Relaxed structures: Ag4TeO4S

In Ag4TeO4S, one S atom in 4 was replaced by Br or Bi. All runs used one cell of 40 atoms, in which the atoms and the lattice relaxed.

Ag4TeO4S (P213), relaxed in r2SCAN+D3(BJ)-ATM:
{"group": "P2_13", "cell": {"a": 8.682}, "sites": [["Ag", "4a", 0.0094, 0.4906, 0.5094], ["Ag", "12b", 0.0261, 0.0941, 0.2928], ["O", "4a", 0.2235, 0.7235, 0.7765], ["O", "12b", 0.0087, 0.7198, 0.9578], ["S", "4a", 0.1261, 0.6261, 0.8739], ["Te", "4a", 0.1831, 0.8169, 0.3169]]}

Br substituting for S in Ag4TeO4S (P213), 1 in 4, relaxed in r2SCAN:
40
Lattice="8.7568 0.0785 -0.0991 0.0795 8.8869 -0.0342 -0.1007 -0.0357 8.5997" pbc="T T T"
Ag 8.807 8.75 -0.126
Ag 0.751 2.509 -0.008
O 6.388 8.724 -0.018
O 4.65 7.048 0.146
Ag 4.383 4.674 0.224
Ag 2.604 0.493 0.922
S 5.605 7.885 0.939
Te 7.207 2.948 1.376
Ag 8.468 5.377 1.585
O 6.499 7.039 1.735
O 4.806 8.784 1.818
Ag 0.233 0.998 2.503
O 4.165 4.891 2.485
Te 1.432 7.289 2.567
Br 3.275 3.205 3.003
O 2.522 1.567 3.151
Ag 6.259 4.72 3.36
O 4.675 2.724 3.841
Ag 3.659 6.461 4.024
Ag 7.899 7.062 4.025
Ag 4.344 0.327 4.242
O 2.432 3.997 4.244
Ag 0.117 4.313 4.278
O 6.726 0.315 4.426
O 8.452 2.013 4.54
Ag 1.766 8.585 4.991
S 7.553 1.146 5.353
Te 5.853 6.088 5.709
O 8.413 0.207 6.148
Ag 4.293 3.772 6.084
O 6.709 1.959 6.233
O 0.311 4.406 6.641
O 1.978 6.196 6.559
Ag 3.992 7.936 6.662
Te 2.737 1.546 6.977
S 1.089 5.422 7.428
Ag 6.811 4.246 7.547
O 0.091 6.296 8.115
Ag 5.107 1.949 8.274
O 1.863 4.674 8.468

Br substituting for S in Ag4TeO4S (P213), 1 in 4, relaxed in PBEsol:
40
Lattice="8.6271 0.0788 -0.1253 0.0793 8.8057 -0.0443 -0.1258 -0.0453 8.5266" pbc="T T T"
Ag 0.715 2.508 0.037
Ag 0.098 8.613 -0.013
O 6.308 8.694 -0.037
O 4.596 6.966 0.065
Ag 4.355 4.618 0.194
Ag 2.607 0.595 0.872
S 5.526 7.813 0.899
Te 7.047 2.882 1.376
Ag 8.325 5.275 1.528
O 6.431 6.964 1.689
O 4.691 8.674 1.796
O 4.086 4.899 2.427
Ag 0.25 0.973 2.494
Te 1.416 7.209 2.47
Br 3.211 3.224 2.937
O 2.496 1.543 3.082
Ag 6.165 4.68 3.332
O 4.629 2.726 3.765
Ag 7.791 6.985 3.925
Ag 3.631 6.444 3.969
Ag 4.183 0.377 4.228
O 2.392 3.986 4.236
Ag 0.126 4.282 4.217
O 6.561 0.257 4.388
O 8.299 1.972 4.447
Ag 1.669 8.327 4.954
S 7.412 1.106 5.288
Te 5.784 6.033 5.662
Ag 4.222 3.75 6.012
O 8.295 0.17 6.086
O 6.585 1.929 6.184
O 1.95 6.132 6.505
O 0.255 4.347 6.563
Ag 3.952 7.904 6.578
Te 2.618 1.538 6.838
S 1.044 5.358 7.364
Ag 6.697 4.163 7.487
O 0.045 6.24 8.061
Ag 4.946 1.919 8.166
O 1.814 4.587 8.407

Bi substituting for S in Ag4TeO4S (P213), 1 in 4, relaxed in r2SCAN:
{"group": "R3", "cell": {"a": 12.528, "c": 15.163}, "sites": [["Ag", "3a", 0, 0, 0.9888], ["Ag", "9b", 0.0001, 0.4894, 0.0038], ["Ag", "9b", 0.0001, 0.6175, 0.5968], ["Ag", "9b", 0.0688, 0.8243, 0.72], ["Ag", "9b", 0.16, 0.0369, 0.1309], ["Ag", "9b", 0.1702, 0.1491, 0.5426], ["Bi", "3a", 0, 0, 0.3642], ["O", "3a", 0, 0, 0.232], ["O", "9b", 0.0059, 0.2552, 0.7801], ["O", "9b", 0.0679, 0.3736, 0.915], ["O", "9b", 0.0696, 0.1651, 0.4243], ["O", "9b", 0.0722, 0.183, 0.9043], ["O", "9b", 0.1566, 0.3648, 0.578], ["S", "9b", 0.0015, 0.2457, 0.8786], ["Te", "3a", 0, 0, 0.6686], ["Te", "9b", 0.0528, 0.6034, 0.7744]]}

Bi substituting for S in Ag4TeO4S (P213), 1 in 4, relaxed in PBEsol:
{"group": "R3", "cell": {"a": 12.392, "c": 15.01}, "sites": [["Ag", "3a", 0, 0, 0.9902], ["Ag", "9b", 0.0007, 0.492, 0.005], ["Ag", "9b", 0.0512, 0.7142, 0.9272], ["Ag", "9b", 0.0708, 0.8204, 0.7191], ["Ag", "9b", 0.1607, 0.0416, 0.131], ["Ag", "9b", 0.1692, 0.1465, 0.5445], ["Bi", "3a", 0, 0, 0.3652], ["O", "3a", 0, 0, 0.2309], ["O", "9b", 0.0064, 0.2526, 0.7779], ["O", "9b", 0.0685, 0.3765, 0.9137], ["O", "9b", 0.0691, 0.1672, 0.4274], ["O", "9b", 0.0756, 0.1837, 0.9059], ["O", "9b", 0.1587, 0.3657, 0.5781], ["S", "9b", 0.0021, 0.2454, 0.8783], ["Te", "3a", 0, 0, 0.6719], ["Te", "9b", 0.0496, 0.5963, 0.7724]]}

Bi substituting for S in Ag4TeO4S (P213), 1 in 4, relaxed in r2SCAN+D3(BJ)-ATM:
{"group": "R3", "cell": {"a": 12.427, "c": 15.03}, "sites": [["Ag", "3a", 0, 0, 0.9867], ["Ag", "9b", 0.0013, 0.4887, 0.0057], ["Ag", "9b", 0.0495, 0.7132, 0.9276], ["Ag", "9b", 0.068, 0.821, 0.7209], ["Ag", "9b", 0.1618, 0.0408, 0.1285], ["Ag", "9b", 0.1683, 0.1424, 0.5442], ["Bi", "3a", 0, 0, 0.3641], ["O", "3a", 0, 0, 0.2308], ["O", "9b", 0.0093, 0.2635, 0.7794], ["O", "9b", 0.0636, 0.1637, 0.4276], ["O", "9b", 0.072, 0.3741, 0.9189], ["O", "9b", 0.0736, 0.1815, 0.9003], ["O", "9b", 0.1561, 0.3652, 0.5774], ["S", "9b", 0.0036, 0.2475, 0.8785], ["Te", "3a", 0, 0, 0.6755], ["Te", "9b", 0.049, 0.596, 0.772]]}
